Computed properties of PbAsP2 (C2/m)

PbAsP2 was modelled from CaAs3 (P-1) by replacing 66.7% of the As by P in an ordered pattern, then replacing Ca by Pb.

Method
We optimised the atoms and lattice with plane-wave PBEsol in VASP, keeping the symmetry. For comparison we relaxed it with r2SCAN (GPAW).

Computing times, on virtual CPUs of a shared server
Method | k-points | One run
PBEsol (VASP) | 7×7×7 | not given
r2SCAN (GPAW) | 7×7×7 | 11 min on 8 CPUs
One run is the wall time to compute the 8-atom cell from scratch, at fixed geometry with those k-points, plus any analysis of its bands, orbitals and charges, which differs between methods.

The cell's proportions changed by 42% as it relaxed. The density of states is a broadened average over interpolated bands, and can be 20% or more from the value at the Fermi level itself. The formation energy's elemental references include orthorhombic P.

Properties
Property | PBEsol | r2SCAN
Formation energy (eV/atom) | 0.071 | n/a
Volume per atom (Å³) | 22.95 | 24.29
Density of states at E_F (states/eV per atom) | 0.29 | 0.26

It has no band gap in PBEsol, and the states at the Fermi level are mainly P p and Pb p. r2SCAN+D3(BJ) in the program VASP has no result, as it relaxes the crystal to another structure. The machine-learned potential MACE-MPA-0 has no result, as it relaxes the crystal to another structure.

Stability
At 0 K, local-orbital revPBE+D3(BJ) in the program CP2K finds no imaginary vibration at the zone centre. In PBEsol it is unstable against its elements.

Structure
The crystal is monoclinic (C2/m). Its primitive cell in POSCAR format:
PbAsP2
1.0
5.4062 0.3555 -0.4584
1.6358 6.6481 -0.3888
0.5848 1.8654 5.0736
Pb As P
2 2 4
Direct
0.3725 0.3441 0.3725
0.6275 0.6559 0.6275
0.9723 0.2002 0.9723
0.0277 0.7998 0.0277
0.0644 0.8256 0.5841
0.9356 0.1744 0.4159
0.4159 0.1744 0.9356
0.5841 0.8256 0.0644